Triclinic Ga3As3Te4Se2 from first principles

Ga3As3Te4Se2 was derived from GaBiTe2 (R-3m) by replacing 33.3% of the Te by Se in an ordered pattern, then replacing Bi by As.

How was it computed?
The DFT code relaxed the cell in PBEsol, with the DFT code's soft PAW datasets, plane waves to 420 eV, Gaussian smearing of 0.1 eV. A copy was also relaxed with the hybrid HSE06 and the machine-learned potential PET-OMAD-S.

Computing times, on virtual CPUs of a shared AMD EPYC server
Method | k-points | One run
PBEsol | 5×5×5 | 2.6 min on 1 CPU
r2SCAN | 5×5×5 | 66 s on 2 CPUs
HSE06 | 5×5×5 | 1.9 min on 8 CPUs
PET-OMAD-S | n/a | under 1 s on 1 CPU
One run is the wall time to compute the 12-atom cell from scratch, at fixed geometry with those k-points, plus any analysis of its bands, orbitals and charges, which differs between methods.

A machine-learned potential finds that this structure, once disturbed, distorts and gains at least 6 meV per atom.

What does the calculation predict?
Formation energy (eV/atom): PBEsol gives −0.095, HSE06 gives −0.046, PET-OMAD-S gives −0.103
Volume per atom (Å³): PBEsol gives 23.91, HSE06 gives 24.82, PET-OMAD-S gives 23.79
Bulk modulus (GPa): PET-OMAD-S gives 53
Shear modulus (GPa): PET-OMAD-S gives 25

It has no band gap in PBEsol. It has none in HSE06 either.

What is known of its stability?
At 0 K, PBEsol finds it unstable, with imaginary vibration at the zone centre (down to 63i cm⁻¹).

Where are the atoms?
The crystal is triclinic (P-1). Its primitive cell in extended XYZ format, in Å:
12
Lattice="2.05 -1.171 -6.6424 -0.0265 -7.0699 -0.0003 -6.1015 3.5121 0.0149" pbc="T T T"
Ga -2.026 1.171 -3.314
Ga -0.239 -2.357 -3.334
Ga -3.839 -2.371 -3.294
Te -4.099 2.29 -1.633
Te -0.022 -4.702 -1.636
Te -4.056 -0.027 -4.992
Te 0.021 -7.019 -4.995
Se -2.011 -1.136 -1.605
Se -2.067 -3.592 -5.023
As 0 0 0
As -2.007 -1.193 -6.627
As -2.071 -3.536 -0.001